Magnetic moments of LiAgV2F8 (Cmcm)

The starting structure is that of NaLiTm2F8 (Cmcm), with Tm replaced by V, and Na replaced by Ag.

VASP relaxed the atoms and the lattice in PBE+U, with PBE PAW potentials (Li_sv, F, V_pv, Ag), a 520 eV cutoff, Gaussian smearing of 0.05 eV, U = 3.25 eV on V d and 4×4×4 k-points along the computed cell's own vectors. r2SCAN was run once at that geometry, with no U, from the same starting spins. The spins are collinear and spin–orbit coupling is left out, so no moment has an orbital part. An atom's moment is the part within a sphere round it, so the atoms' moments needn't add up to the cell's. In a test, such moments on V to Ni lay typically 0.2 to 0.4 μB from measured ordered moments. In a test, a search of spin orders like the one below ended with antiparallel spins for three in four known antiferromagnets, and with parallel ones for seven in eight ferromagnets.

Computing times, on virtual CPUs of a shared Intel Xeon server
Method | k-points | Work | Runs | Total CPU time
PBE+U (VASP) | 4×4×4 | 1 cell of 24 atoms, relaxed | 5 | 4.8 h
r2SCAN (VASP) | 4×4×4 | 1 cell of 24 atoms, fixed geometry | 1 | 1.8 h
A total includes any relaxation, mostly from another method's geometry, and further runs for band edges, spin states, other properties or references, whose cells and meshes can differ.

A machine-learned potential finds that the relaxed structure, once disturbed, distorts and gains about 103 meV per atom or more. The PBE+U formation energy is against the pure elements, each relaxed by the same method but with no U on V. It includes the fitted corrections of Wang et al. (2021) that the Materials Project uses: −0.462 eV for each F and −1.700 eV for each V. In a test on known compounds, such values lay typically 0.05 eV per atom from measured enthalpies, and over 0.18 in one case of ten. It doesn't show whether the crystal is stable against other compounds.

The crystal is orthorhombic (Cmcm). Its 24-atom cell in fractional coordinates:
a, b, c = 6.538, 6.538, 6.611 Å; α, β, γ = 90°, 90°, 76.35°
Li 0 0 0
Li 0 0 0.5
F 0.9492 0.0508 0.25
F 0.0508 0.9492 0.75
F 0.3487 0.9421 0.0381
F 0.6513 0.0579 0.9619
F 0.0579 0.6513 0.4619
F 0.9421 0.3487 0.5381
F 0.6514 0.3486 0.25
F 0.3486 0.6514 0.75
F 0.7043 0.7358 0.25
F 0.2957 0.2642 0.75
F 0.2642 0.2957 0.25
F 0.7358 0.7043 0.75
F 0.6513 0.0579 0.5381
F 0.3487 0.9421 0.4619
F 0.9421 0.3487 0.9619
F 0.0579 0.6513 0.0381
V 0.5355 0.0641 0.25
V 0.4645 0.9359 0.75
V 0.9359 0.4645 0.25
V 0.0641 0.5355 0.75
Ag 0.368 0.632 0.25
Ag 0.632 0.368 0.75

Spin moments in μB, in the same order of atoms:
PBE+U: 0.00 0.00 0.02 0.02 −0.01 −0.01 −0.01 −0.01 −0.02 −0.02 0.00 0.00 0.00 0.00 −0.01 −0.01 −0.01 −0.01 1.92 1.92 1.92 1.92 −0.01 −0.01
r2SCAN: 0.00 0.00 0.02 0.02 −0.01 −0.01 −0.01 −0.01 −0.02 −0.02 0.01 0.01 0.01 0.01 −0.01 −0.01 −0.01 −0.01 1.90 1.90 1.90 1.90 −0.01 −0.01

Net spin moment of the 24-atom cell: PBE+U gives 8.00 μB, r2SCAN gives 8.00 μB
Formation energy: PBE+U gives −2.740 eV/atom
Volume: PBE+U gives 11.44 Å³ per atom

In PBE+U the state given has parallel spins, and a gap at the computed k-points. Its spins started with sizes of 3 μB on V. The crystal was first relaxed from a start with parallel spins, and two other patterns of signs were then tried at that geometry. The first state is the one given. The nearest other had antiparallel spins that cancel, and lay 2 meV per atom of V above it. So small a difference leaves the true order open. The relaxation kept the symmetry of the atoms and their starting spins. Any distortions of under 0.02 Å were then averaged out.